Computed properties of Zr4PtCu (Cmmm)

The starting structure is a calculated one from the Open Quantum Materials Database.

The geometry is from r2SCAN (500 eV cutoff) under symmetry constraints. Values from the hybrid HSE06 follow a separate relaxation.

Computing times, on virtual CPUs of a shared AMD EPYC server
Method | k-points | One run
r2SCAN | 9×9×8 | 1.7 min on 1 CPU
r2SCAN+rVV10 | 9×9×8 | 51 s on 1 CPU
HSE06 | 7×7×7 | 65 s on 6 CPUs
One run is the wall time to compute the 6-atom cell from scratch, at fixed geometry with those k-points, plus any analysis of its bands, orbitals and charges, which differs between methods.

The plasma energy is the unscreened one, from the bands' slopes on the Fermi surface, which was sampled on a fine grid of its own, and not on the k-mesh. It is not the plasmon's energy, which is shifted by transitions between bands. Among metals that have been measured, Drude fits to optical data mostly come within 10% of such values for simple and noble metals. They are up to about 40% lower for transition metals and their compounds, and lower still for strongly correlated ones. The mean over directions is a root mean square. Spin-orbit coupling can matter with Pt: in tests on metals with 5d elements, it lowered the plasma energy by 5% typically and 17% at most. The product ρλ of resistivity and mean free path follows from the Fermi surface alone, which was sampled on a fine grid of its own, and not on the k-mesh. It assumes one mean free path λ for all electrons, and gives neither ρ nor λ by itself. The smaller it is, the less resistivity a thin film's or wire's surfaces add. As a guide to real films it is rough: among metals that have been measured, fits to resistivity against thickness match it for some, and are larger for most, at times tenfold. The mean over directions is a harmonic one. Spin-orbit coupling can matter with Pt: in tests on W and Pt, it raised ρλ by 10 to 25%. HSE06 tends to make a metal's bands too wide and its moments too large, so a GGA is often nearer to measurement.

The crystal is orthorhombic (Cmmm). Its primitive cell in POSCAR format:
Zr4PtCu
1.0
2.3198 -5.501 0
2.3198 5.501 0
0 0 4.6395
Cu Zr Pt
1 4 1
Direct
0.5 0.5 0.5
0.6539 0.3461 0
0.3461 0.6539 0
0.8445 0.1555 0.5
0.1555 0.8445 0.5
0 0 0

Method | Formation energy (eV/atom) | Volume per atom (Å³) | Drude plasma energy (mean over directions), in eV | Resistivity times mean free path, ρλ (mean over directions), in 10⁻¹⁶ Ω m²
r2SCAN | −0.457 | 19.74 | 3.53 | 15.6
HSE06 | −0.475 | 19.74 | n/a | n/a

It has no band gap in r2SCAN. It has none in HSE06 either.

At 0 K, PBEsol in a DFT program finds an imaginary vibration in a supercell of 162 atoms, which may only come from too few k-points.